Computed properties of Hf3TiIn (Imm2)

This crystal was modelled from Ti4In (Immm) by replacing 75% of the Ti by Hf in an ordered pattern.

We optimised the atoms and lattice with plane-wave r2SCAN in our DFT code, keeping the symmetry. For comparison we relaxed it with the hybrid HSE06 (our DFT code) and PBEsol (our DFT code).

Computing times, on virtual CPUs of a shared AMD EPYC server
Method | k-points | One run
r2SCAN (our DFT code) | 10×10×10 | 3.6 min on 1 CPU
r2SCAN (VASP) | 10×10×10 | not given
PBEsol (our DFT code) | 10×10×10 | 2 min on 1 CPU
TPSS (VASP) | 10×10×10 | not given
HSE06 (our DFT code) | 8×8×8 | 86 s on 8 CPUs
One run is the wall time to compute the 5-atom cell from scratch, at fixed geometry with those k-points, plus any analysis of its bands, orbitals and charges, which differs between methods.

HSE06 tends to make a metal's bands too wide and its moments too large, so a GGA is often nearer to measurement. The density of states is a broadened average over interpolated bands, and can be 20% or more from the value at the Fermi level itself. The k-mesh alone can make changes of about 3% in the density of states, so its trend here is hardly resolved.

data_Hf3TiIn
_symmetry_space_group_name_H-M 'Imm2'
_symmetry_Int_Tables_number 44
_cell_length_a 3.257
_cell_length_b 4.117
_cell_length_c 15.755
_cell_angle_alpha 90
_cell_angle_beta 90
_cell_angle_gamma 90
loop_
_atom_site_label
_atom_site_fract_x
_atom_site_fract_y
_atom_site_fract_z
Hf1 0 0 0.7922
Ti1 0 0 0.2057
Hf2 0 0 0.6031
Hf3 0 0 0.3978
In1 0 0 0.0012

At 0 K, r2SCAN finds no imaginary vibration at the zone centre, though the machine-learned potential MACE-MPA-0 finds it unstable, with imaginary vibration in a supercell of 40 atoms (down to 55i cm⁻¹).

Formation energy (eV/atom): r2SCAN gives −0.097, HSE06 gives −0.083, PBEsol gives −0.085
Volume per atom (Å³): r2SCAN gives 21.12, HSE06 gives 21.33, PBEsol gives 20.51
Bulk modulus (GPa): HSE06 gives 110, PBEsol gives 112
Density of states at E_F (states/eV per atom): r2SCAN gives 0.95, HSE06 gives 0.62, PBEsol gives 1.09
Shear modulus (GPa): PBEsol gives 45

It has no band gap in r2SCAN, and the states at the Fermi level are mainly Hf d and Ti d. It has none in HSE06 either. N12 in the program VASP disagrees on the density of states at E_F, giving 1.38 states/eV per atom.